BaLa2Pt3Sn3 (R32)

BaLa2Pt3Sn3 was built from BaAuSn (P-6m2) by replacing Au by Pt, then replacing 66.7% of the Ba by La in an ordered pattern.

Method
Structure relaxed by r2SCAN in a DFT program. Relaxed separately: the hybrid HSE06, PBEsol and the machine-learned potential PET-MAD-S 1.6.

Computing times, on virtual CPUs of a shared AMD EPYC server
Method | k-points | One run
r2SCAN | 5×5×5 | 70 s on 1 CPU
PBEsol | 5×5×5 | 37 s on 1 CPU
HSE06 | 5×5×5 | 73 s on 6 CPUs
PET-MAD-S 1.6 | n/a | 1 s on 1 CPU
One run is the wall time to compute the 9-atom cell from scratch, at fixed geometry with those k-points, plus any analysis of its bands, orbitals and charges, which differs between methods.

A machine-learned potential finds that this structure, once disturbed, distorts and gains at least 35 meV per atom. HSE06 tends to make a metal's bands too wide and its moments too large, so a GGA is often nearer to measurement. The density of states is a broadened average over interpolated bands, and can be 20% or more from the value at the Fermi level itself.

Structure
The crystal is trigonal (R32). Its primitive cell in POSCAR format:
BaLa2Pt3Sn3
1.0
-2.3394 -4.052 -4.1921
-4.6789 0 4.1921
-2.3394 4.052 -4.1921
Sn La Ba Pt
3 2 1 3
Direct
0.4996 0.8333 0.8337
0.8337 0.5004 0.1667
0.1667 0.1663 0.4996
0.9992 0.0008 0.9992
0.3341 0.6659 0.3341
0.6667 0.3333 0.6667
0.4964 0.1631 0.1667
0.8369 0.8333 0.4964
0.1667 0.5036 0.8369

Properties
Formation energy (eV/atom): r2SCAN gives −0.984, HSE06 gives −1.013, PBEsol gives −0.883, PET-MAD-S 1.6 gives −0.986
Volume per atom (Å³): r2SCAN gives 26.49, HSE06 gives 26.17, PBEsol gives 25.30, PET-MAD-S 1.6 gives 26.72
Density of states within 0.4 eV of E_F (states/eV per atom): r2SCAN gives 0.59, HSE06 gives 0.49, PBEsol gives 0.62

It has no band gap in r2SCAN, and the states at the Fermi level are mainly Sn p and La d. It has none in HSE06 either.

Stability
At 0 K, r2SCAN finds it unstable, with imaginary vibration at the zone centre (down to 34i cm⁻¹).